Relaxed structures: ZrTi7N8

Biaxial strain was applied to ZrTi7N8 in the (001) plane. Positive strain is tensile. Indices refer to the conventional cell of the ordered crystal (C2/m). On the cubic axes of the simpler crystal in which Ti and Zr aren't told apart, (001) is of the type {111}. The atoms and the rest of the lattice relaxed, so that the only stress is the imposed one.

ZrTi7N8 (C2/m), -1% biaxial strain in the (001) plane, relaxed in PBEsol (Quantum ESPRESSO):
{"group": "C2/m", "cell": {"a": 10.322, "b": 5.968, "c": 5.231, "beta": 109.18}, "sites": [["N", "4i", 0.1254, 0, 0.2525], ["N", "4i", 0.1278, 0.5, 0.2408], ["N", "8j", 0.1282, 0.2432, 0.7567], ["Ti", "2c", 0, 0, 0.5], ["Ti", "4f", 0.25, 0.25, 0.5], ["Ti", "4g", 0, 0.2443, 0], ["Ti", "4i", 0.2479, 0, 0.9972], ["Zr", "2d", 0, 0.5, 0.5]]}

ZrTi7N8 (C2/m), -0.5% biaxial strain in the (001) plane, relaxed in PBEsol (Quantum ESPRESSO):
{"group": "C2/m", "cell": {"a": 10.375, "b": 5.998, "c": 5.216, "beta": 109.32}, "sites": [["N", "4i", 0.1254, 0, 0.2525], ["N", "4i", 0.1278, 0.5, 0.241], ["N", "8j", 0.1281, 0.2432, 0.7565], ["Ti", "2c", 0, 0, 0.5], ["Ti", "4f", 0.25, 0.25, 0.5], ["Ti", "4g", 0, 0.2439, 0], ["Ti", "4i", 0.2477, 0, 0.9966], ["Zr", "2d", 0, 0.5, 0.5]]}

ZrTi7N8 (C2/m), +0.5% biaxial strain in the (001) plane, relaxed in PBEsol (Quantum ESPRESSO):
{"group": "C2/m", "cell": {"a": 10.479, "b": 6.059, "c": 5.188, "beta": 109.61}, "sites": [["N", "4i", 0.1255, 0, 0.2525], ["N", "4i", 0.1279, 0.5, 0.2414], ["N", "8j", 0.1281, 0.2433, 0.7561], ["Ti", "2c", 0, 0, 0.5], ["Ti", "4f", 0.25, 0.25, 0.5], ["Ti", "4g", 0, 0.2431, 0], ["Ti", "4i", 0.2473, 0, 0.9956], ["Zr", "2d", 0, 0.5, 0.5]]}

ZrTi7N8 (C2/m), +1% biaxial strain in the (001) plane, relaxed in PBEsol (Quantum ESPRESSO):
{"group": "C2/m", "cell": {"a": 10.531, "b": 6.089, "c": 5.175, "beta": 109.75}, "sites": [["N", "4i", 0.1255, 0, 0.2524], ["N", "4i", 0.1279, 0.5, 0.2415], ["N", "8j", 0.1281, 0.2433, 0.7559], ["Ti", "2c", 0, 0, 0.5], ["Ti", "4f", 0.25, 0.25, 0.5], ["Ti", "4g", 0, 0.2427, 0], ["Ti", "4i", 0.2471, 0, 0.995], ["Zr", "2d", 0, 0.5, 0.5]]}

ZrTi7N8 (C2/m), +1% biaxial strain in the (001) plane, other dimensions held, relaxed in PBEsol (Quantum ESPRESSO):
{"group": "C2/m", "cell": {"a": 10.531, "b": 6.089, "c": 5.208, "beta": 109.65}, "sites": [["N", "4i", 0.1255, 0, 0.2524], ["N", "4i", 0.1279, 0.5, 0.2416], ["N", "8j", 0.128, 0.2434, 0.7559], ["Ti", "2c", 0, 0, 0.5], ["Ti", "4f", 0.25, 0.25, 0.5], ["Ti", "4g", 0, 0.2428, 0], ["Ti", "4i", 0.2471, 0, 0.9947], ["Zr", "2d", 0, 0.5, 0.5]]}
